Relaxed structures: AsPO5

In AsPO5, every As atom was replaced by Sb or Bi. Each began in the structure of AsPO5, and the atoms and the lattice relaxed within its symmetry.

SbPO5 (Cc), held on the lattice of AsPO5, relaxed in PBE:
{"group": "Cc", "cell": {"a": 5.847, "b": 17.34, "c": 5.017, "beta": 123.05}, "sites": [["O", "4a", 0.0783, 0.4362, 0.6246], ["O", "4a", 0.0917, 0.1148, 0.4418], ["O", "4a", 0.3467, 0.3274, 0.3175], ["O", "4a", 0.4848, 0.4941, 0.6065], ["O", "4a", 0.4924, 0.2181, 0.9683], ["P", "4a", 0.3715, 0.4521, 0.795], ["Sb", "4a", 0.1157, 0.1904, 0.7463]]}
